Relaxed structures: LaTiPt2Zn

In LaTiPt2Zn, every Pt atom was replaced by Ni, Rh, Pd or Au. Each began in the structure of LaTiPt2Zn, and the atoms and the lattice relaxed within its symmetry.

LaTiPt2Zn (I-4m2), relaxed in LDA (GPAW):
{"group": "I-4m2", "cell": {"a": 3.997, "c": 11.753}, "sites": [["La", "2a", 0, 0, 0], ["Pt", "4e", 0, 0, 0.3862], ["Ti", "2c", 0, 0.5, 0.25], ["Zn", "2d", 0, 0.5, 0.75]]}

LaTiPt2Zn (I-4m2), relaxed in r2SCAN+rVV10 (our DFT code):
{"group": "I-4m2", "cell": {"a": 4.051, "c": 11.935}, "sites": [["La", "2a", 0, 0, 0], ["Pt", "4e", 0, 0, 0.3854], ["Ti", "2c", 0, 0.5, 0.25], ["Zn", "2d", 0, 0.5, 0.75]]}

LaTiPt2Zn (I-4m2), relaxed in OFR2 (VASP):
{"group": "I-4m2", "cell": {"a": 4.035, "c": 11.925}, "sites": [["La", "2a", 0, 0, 0], ["Pt", "4e", 0, 0, 0.386], ["Ti", "2c", 0, 0.5, 0.25], ["Zn", "2d", 0, 0.5, 0.75]]}

LaTiNi2Zn (I-4m2), relaxed in PBEsol (our DFT code):
{"group": "I-4m2", "cell": {"a": 3.909, "c": 11.008}, "sites": [["La", "2a", 0, 0, 0], ["Ni", "4e", 0, 0, 0.3903], ["Ti", "2c", 0, 0.5, 0.25], ["Zn", "2d", 0, 0.5, 0.75]]}

LaTiNi2Zn (I-4m2), relaxed in r2SCAN+rVV10 (our DFT code):
{"group": "I-4m2", "cell": {"a": 3.927, "c": 11.086}, "sites": [["La", "2a", 0, 0, 0], ["Ni", "4e", 0, 0, 0.3898], ["Ti", "2c", 0, 0.5, 0.25], ["Zn", "2d", 0, 0.5, 0.75]]}

LaTiNi2Zn (I-4m2), relaxed in OFR2 (VASP):
{"group": "I-4m2", "cell": {"a": 3.916, "c": 11.066}, "sites": [["La", "2a", 0, 0, 0], ["Ni", "4e", 0, 0, 0.3902], ["Ti", "2c", 0, 0.5, 0.25], ["Zn", "2d", 0, 0.5, 0.75]]}

LaTiNi2Zn (I-4m2), relaxed in HSE06 (our DFT code):
{"group": "I-4m2", "cell": {"a": 3.916, "c": 11.403}, "sites": [["La", "2a", 0, 0, 0], ["Ni", "4e", 0, 0, 0.3876], ["Ti", "2c", 0, 0.5, 0.25], ["Zn", "2d", 0, 0.5, 0.75]]}

LaTiRh2Zn (I-4m2), relaxed in PBEsol (our DFT code):
{"group": "I-4m2", "cell": {"a": 4.005, "c": 11.49}, "sites": [["La", "2a", 0, 0, 0], ["Rh", "4e", 0, 0, 0.3852], ["Ti", "2c", 0, 0.5, 0.25], ["Zn", "2d", 0, 0.5, 0.75]]}

LaTiRh2Zn (I-4m2), relaxed in r2SCAN+rVV10 (our DFT code):
{"group": "I-4m2", "cell": {"a": 4.028, "c": 11.531}, "sites": [["La", "2a", 0, 0, 0], ["Rh", "4e", 0, 0, 0.3843], ["Ti", "2c", 0, 0.5, 0.25], ["Zn", "2d", 0, 0.5, 0.75]]}

LaTiRh2Zn (I-4m2), relaxed in OFR2 (VASP):
{"group": "I-4m2", "cell": {"a": 4.018, "c": 11.501}, "sites": [["La", "2a", 0, 0, 0], ["Rh", "4e", 0, 0, 0.385], ["Ti", "2c", 0, 0.5, 0.25], ["Zn", "2d", 0, 0.5, 0.75]]}

LaTiRh2Zn (I-4m2), relaxed in HSE06 (our DFT code):
{"group": "I-4m2", "cell": {"a": 4.037, "c": 11.616}, "sites": [["La", "2a", 0, 0, 0], ["Rh", "4e", 0, 0, 0.3837], ["Ti", "2c", 0, 0.5, 0.25], ["Zn", "2d", 0, 0.5, 0.75]]}

LaTiPd2Zn (I-4m2), relaxed in PBEsol (our DFT code):
{"group": "I-4m2", "cell": {"a": 4.026, "c": 11.86}, "sites": [["La", "2a", 0, 0, 0], ["Pd", "4e", 0, 0, 0.3868], ["Ti", "2c", 0, 0.5, 0.25], ["Zn", "2d", 0, 0.5, 0.75]]}

LaTiPd2Zn (I-4m2), relaxed in r2SCAN+rVV10 (our DFT code):
{"group": "I-4m2", "cell": {"a": 4.044, "c": 11.953}, "sites": [["La", "2a", 0, 0, 0], ["Pd", "4e", 0, 0, 0.386], ["Ti", "2c", 0, 0.5, 0.25], ["Zn", "2d", 0, 0.5, 0.75]]}

LaTiPd2Zn (I-4m2), relaxed in OFR2 (VASP):
{"group": "I-4m2", "cell": {"a": 4.029, "c": 11.916}, "sites": [["La", "2a", 0, 0, 0], ["Pd", "4e", 0, 0, 0.3865], ["Ti", "2c", 0, 0.5, 0.25], ["Zn", "2d", 0, 0.5, 0.75]]}

LaTiPd2Zn (I-4m2), relaxed in HSE06 (our DFT code):
{"group": "I-4m2", "cell": {"a": 4.052, "c": 12.136}, "sites": [["La", "2a", 0, 0, 0], ["Pd", "4e", 0, 0, 0.3852], ["Ti", "2c", 0, 0.5, 0.25], ["Zn", "2d", 0, 0.5, 0.75]]}

LaTiAu2Zn (I-4m2), relaxed in PBEsol (our DFT code):
{"group": "I-4m2", "cell": {"a": 4.097, "c": 12.248}, "sites": [["Au", "4e", 0, 0, 0.3876], ["La", "2a", 0, 0, 0], ["Ti", "2c", 0, 0.5, 0.25], ["Zn", "2d", 0, 0.5, 0.75]]}

LaTiAu2Zn (I-4m2), relaxed in LDA (GPAW):
{"group": "I-4m2", "cell": {"a": 4.061, "c": 12.163}, "sites": [["Au", "4e", 0, 0, 0.387], ["La", "2a", 0, 0, 0], ["Ti", "2c", 0, 0.5, 0.25], ["Zn", "2d", 0, 0.5, 0.75]]}

LaTiAu2Zn (I-4m2), relaxed in r2SCAN+rVV10 (our DFT code):
{"group": "I-4m2", "cell": {"a": 4.114, "c": 12.33}, "sites": [["Au", "4e", 0, 0, 0.387], ["La", "2a", 0, 0, 0], ["Ti", "2c", 0, 0.5, 0.25], ["Zn", "2d", 0, 0.5, 0.75]]}

LaTiAu2Zn (I-4m2), relaxed in OFR2 (VASP):
{"group": "I-4m2", "cell": {"a": 4.094, "c": 12.308}, "sites": [["Au", "4e", 0, 0, 0.3875], ["La", "2a", 0, 0, 0], ["Ti", "2c", 0, 0.5, 0.25], ["Zn", "2d", 0, 0.5, 0.75]]}

LaTiAu2Zn (I-4m2), relaxed in HSE06 (our DFT code):
{"group": "I-4m2", "cell": {"a": 4.116, "c": 12.552}, "sites": [["Au", "4e", 0, 0, 0.3878], ["La", "2a", 0, 0, 0], ["Ti", "2c", 0, 0.5, 0.25], ["Zn", "2d", 0, 0.5, 0.75]]}

LaTiRh2Zn (I-4m2), held on the lattice of LaTiPt2Zn, relaxed in r2SCAN (our DFT code):
{"group": "I-4m2", "cell": {"a": 4.07, "c": 11.977}, "sites": [["La", "2a", 0, 0, 0], ["Rh", "4e", 0, 0, 0.3828], ["Ti", "2c", 0, 0.5, 0.25], ["Zn", "2d", 0, 0.5, 0.75]]}

LaTiRh2Zn (I-4m2), held on the lattice of LaTiPt2Zn, relaxed in PBEsol (our DFT code):
{"group": "I-4m2", "cell": {"a": 4.031, "c": 11.884}, "sites": [["La", "2a", 0, 0, 0], ["Rh", "4e", 0, 0, 0.3844], ["Ti", "2c", 0, 0.5, 0.25], ["Zn", "2d", 0, 0.5, 0.75]]}

LaTiRh2Zn (I-4m2), held on the lattice of LaTiPt2Zn, relaxed in r2SCAN+rVV10 (our DFT code):
{"group": "I-4m2", "cell": {"a": 4.051, "c": 11.935}, "sites": [["La", "2a", 0, 0, 0], ["Rh", "4e", 0, 0, 0.3833], ["Ti", "2c", 0, 0.5, 0.25], ["Zn", "2d", 0, 0.5, 0.75]]}

LaTiRh2Zn (I-4m2), held on the lattice of LaTiPt2Zn, relaxed in OFR2 (VASP):
{"group": "I-4m2", "cell": {"a": 4.034, "c": 11.925}, "sites": [["La", "2a", 0, 0, 0], ["Rh", "4e", 0, 0, 0.3841], ["Ti", "2c", 0, 0.5, 0.25], ["Zn", "2d", 0, 0.5, 0.75]]}

LaTiRh2Zn (I-4m2), held on the lattice of LaTiPt2Zn, relaxed in HSE06 (our DFT code):
{"group": "I-4m2", "cell": {"a": 4.06, "c": 12.051}, "sites": [["La", "2a", 0, 0, 0], ["Rh", "4e", 0, 0, 0.3821], ["Ti", "2c", 0, 0.5, 0.25], ["Zn", "2d", 0, 0.5, 0.75]]}
